Relaxed structures: LiSbSe2

The Li and Sb atoms of LiSbSe2 were arranged in different patterns on the sites that they share. All patterns used one cell of 16 atoms with 8 of these sites, and the atoms and the lattice relaxed.

LiSbSe2 (Fddd), relaxed in r2SCAN:
{"group": "Fddd", "origin": 2, "cell": {"a": 7.996, "b": 8.004, "c": 11.524}, "sites": [["Li", "8a", 0.125, 0.125, 0.125], ["Sb", "8b", 0.125, 0.125, 0.625], ["Se", "16g", 0.125, 0.125, 0.3767]]}

LiSbSe2 (Fddd), relaxed in PBE:
{"group": "Fddd", "origin": 2, "cell": {"a": 8.041, "b": 8.05, "c": 11.581}, "sites": [["Li", "8a", 0.125, 0.125, 0.125], ["Sb", "8b", 0.125, 0.125, 0.625], ["Se", "16g", 0.125, 0.125, 0.3763]]}

LiSbSe2 (Pmmm), relaxed in r2SCAN:
{"group": "Pmmm", "cell": {"a": 4.064, "b": 4.066, "c": 5.524}, "sites": [["Li", "1h", 0.5, 0.5, 0.5], ["Sb", "1a", 0, 0, 0], ["Se", "1c", 0, 0, 0.5], ["Se", "1f", 0.5, 0.5, 0]]}

LiSbSe2 (Pmmm), relaxed in PBE:
{"group": "Pmmm", "cell": {"a": 4.091, "b": 4.092, "c": 5.554}, "sites": [["Li", "1h", 0.5, 0.5, 0.5], ["Sb", "1a", 0, 0, 0], ["Se", "1c", 0, 0, 0.5], ["Se", "1f", 0.5, 0.5, 0]]}

LiSbSe2 (Cmme), relaxed in PBE:
{"group": "Cmme", "cell": {"a": 8.083, "b": 11.546, "c": 8.09}, "sites": [["Li", "4a", 0.25, 0, 0], ["Li", "4g", 0, 0.25, 0.7693], ["Sb", "4b", 0.25, 0, 0.5], ["Sb", "4g", 0, 0.25, 0.2361], ["Se", "4e", 0.25, 0.25, 0], ["Se", "4f", 0.25, 0.25, 0.5], ["Se", "8m", 0, 0.0022, 0.247]]}

LiSbSe2 (Pmmn), relaxed in r2SCAN:
{"group": "Pmmn", "origin": 2, "cell": {"a": 4.025, "b": 5.662, "c": 8.204}, "sites": [["Li", "2a", 0.25, 0.25, 0.1406], ["Sb", "2a", 0.25, 0.25, 0.6475], ["Se", "2b", 0.25, 0.75, 0.1239], ["Se", "2b", 0.25, 0.75, 0.6316]]}

LiSbSe2 (Pmmn), relaxed in PBE:
{"group": "Pmmn", "origin": 2, "cell": {"a": 4.05, "b": 5.693, "c": 8.226}, "sites": [["Li", "2a", 0.25, 0.25, 0.1411], ["Sb", "2a", 0.25, 0.25, 0.6474], ["Se", "2b", 0.25, 0.75, 0.1222], ["Se", "2b", 0.25, 0.75, 0.6307]]}
